Relaxed structures: MoPAs

Films of MoPAs with (110) faces were cut to different thicknesses. Each has the bulk's composition, and bare surfaces. Indices refer to the conventional cell of the ordered crystal (C2/m). The in-plane lattice was held at the bulk's, and all atoms relaxed.

MoPAs (C2/m), relaxed in r2SCAN:
{"group": "C2/m", "cell": {"a": 8.802, "b": 3.259, "c": 7.608, "beta": 120.15}, "sites": [["As", "4i", 0.097, 0.5, 0.3928], ["Mo", "4i", 0.1625, 0, 0.7144], ["P", "4i", 0.1379, 0, 0.0252]]}

MoPAs (C2/m), relaxed in PBEsol:
{"group": "C2/m", "cell": {"a": 8.764, "b": 3.213, "c": 7.558, "beta": 120.07}, "sites": [["As", "4i", 0.0971, 0.5, 0.3899], ["Mo", "4i", 0.1621, 0, 0.7136], ["P", "4i", 0.1386, 0, 0.0249]]}

The (110) surface of MoPAs (C2/m), 5.9 Å film, relaxed in r2SCAN:
12
Lattice="4.6926 0.0028 0 -1.1139 6.7113 0 0 0 18.3408" pbc="T T F"
As 2.33 4.239 6.575
P 2.362 0.556 7.227
Mo 0.099 5.174 7.294
P 4.537 0.416 7.927
Mo 1.281 2.503 8.215
As 3.67 3.364 8.783
As 1.269 5.129 9.558
Mo 3.658 5.991 10.126
P 1.516 1.366 10.413
Mo 0.148 3.316 11.046
P 3.692 1.226 11.114
As 2.61 4.254 11.765

The (110) surface of MoPAs (C2/m), 5.9 Å film, relaxed in PBEsol:
12
Lattice="4.6672 0.0002 0 -1.1117 6.6688 0 0 0 18.3408" pbc="T T F"
As 2.331 4.282 6.607
P 2.342 0.577 7.278
Mo 0.079 5.17 7.314
P 4.522 0.436 7.976
Mo 1.262 2.526 8.211
As 3.628 3.344 8.795
As 1.28 5.092 9.546
Mo 3.646 5.909 10.129
P 1.498 1.331 10.365
Mo 0.162 3.266 11.027
P 3.678 1.19 11.063
As 2.577 4.153 11.734

The (110) surface of MoPAs (C2/m), 8.9 Å film, relaxed in r2SCAN:
18
Lattice="4.6926 0.0028 0 -1.1139 6.7113 0 0 0 21.2982" pbc="T T F"
As 2.349 4.28 6.52
P 2.37 0.573 7.258
Mo 0.102 5.207 7.284
P 4.568 0.432 7.959
Mo 1.262 2.544 8.173
As 3.642 3.393 8.764
As 1.275 5.026 9.483
P 1.427 1.276 10.246
Mo 3.667 5.886 10.178
P 3.516 1.097 11.052
Mo 0.162 3.2 11.121
As 2.554 4.059 11.815
As 0.187 5.692 12.534
Mo 2.567 6.541 13.125
P 0.375 1.942 13.339
P 2.573 1.801 14.04
Mo 3.727 3.878 14.014
As 1.48 4.805 14.778

The (110) surface of MoPAs (C2/m), 8.9 Å film, relaxed in PBEsol:
18
Lattice="4.6672 0.0002 0 -1.1117 6.6688 0 0 0 21.2982" pbc="T T F"
As 2.333 4.321 6.577
P 2.337 0.597 7.315
Mo 0.073 5.2 7.32
P 4.536 0.454 8.017
Mo 1.24 2.564 8.204
As 3.6 3.373 8.799
As 1.278 5.02 9.494
P 1.409 1.265 10.243
Mo 3.645 5.844 10.186
P 3.505 1.09 11.055
Mo 0.158 3.181 11.112
As 2.525 4.004 11.804
As 0.203 5.651 12.5
Mo 2.564 6.461 13.094
P 0.379 1.901 13.281
P 2.578 1.759 13.983
Mo 3.731 3.825 13.978
As 1.47 4.704 14.721

The (110) surface of MoPAs (C2/m), 11.8 Å film, relaxed in r2SCAN:
24
Lattice="4.6926 0.0028 0 -1.1139 6.7113 0 0 0 24.2557" pbc="T T F"
As 2.359 4.265 6.5
P 2.381 0.566 7.243
Mo 0.111 5.204 7.265
P 4.576 0.43 7.933
Mo 1.27 2.534 8.158
As 3.648 3.382 8.748
As 1.296 5.019 9.448
Mo 3.672 5.879 10.148
P 1.441 1.271 10.233
P 3.531 1.091 11.057
Mo 0.155 3.199 11.102
As 2.538 4.07 11.821
As 0.18 5.607 12.435
P 0.301 1.875 13.199
Mo 2.564 6.478 13.153
P 2.391 1.695 14.023
Mo 3.739 3.801 14.108
As 1.423 4.658 14.808
As -0.93 6.295 15.508
Mo 2.563 0.432 16.097
P 3.949 2.539 16.323
P 1.452 2.4 17.013
Mo 2.607 4.474 16.99
As 0.36 5.412 17.756

The (110) surface of MoPAs (C2/m), 11.8 Å film, relaxed in PBEsol:
24
Lattice="4.6672 0.0002 0 -1.1117 6.6688 0 0 0 24.2557" pbc="T T F"
As 2.331 4.309 6.575
P 2.333 0.596 7.317
Mo 0.069 5.2 7.322
P 4.531 0.456 8.008
Mo 1.235 2.558 8.209
As 3.593 3.369 8.801
As 1.284 5.019 9.481
P 1.409 1.266 10.25
Mo 3.64 5.845 10.176
P 3.505 1.09 11.073
Mo 0.144 3.188 11.115
As 2.506 4.02 11.828
As 0.192 5.593 12.428
Mo 2.554 6.426 13.141
P 0.305 1.855 13.182
P 2.401 1.678 14.006
Mo 3.726 3.769 14.08
As 1.414 4.595 14.775
As -0.895 6.245 15.455
Mo 2.575 0.386 16.046
P 3.946 2.489 16.248
P 1.477 2.349 16.939
Mo 2.629 4.414 16.934
As 0.367 5.305 17.68
